Relaxed structures: Pb2Bi2Se5

In Pb2Bi2Se5, every Pb atom was replaced by Ca, Sr, Cd or Ba. Each began in the structure of Pb2Bi2Se5, and the atoms and the lattice relaxed within its symmetry.

Ca2Bi2Se5 (P-3m1), relaxed in rev-vdW-DF2 (Quantum ESPRESSO):
{"group": "P-3m1", "cell": {"a": 4.177, "c": 16.542}, "sites": [["Bi", "2c", 0, 0, 0.3245], ["Ca", "2d", "1/3", "2/3", 0.1031], ["Se", "1a", 0, 0, 0], ["Se", "2d", "1/3", "2/3", 0.4186], ["Se", "2d", "1/3", "2/3", 0.7949]]}

Ca2Bi2Se5 (P-3m1), held on the lattice of Pb2Bi2Se5, relaxed in rev-vdW-DF2 (Quantum ESPRESSO):
{"group": "P-3m1", "cell": {"a": 4.247, "c": 16.774}, "sites": [["Bi", "2c", 0, 0, 0.3198], ["Ca", "2d", "1/3", "2/3", 0.1017], ["Se", "1a", 0, 0, 0], ["Se", "2d", "1/3", "2/3", 0.4109], ["Se", "2d", "1/3", "2/3", 0.7979]]}
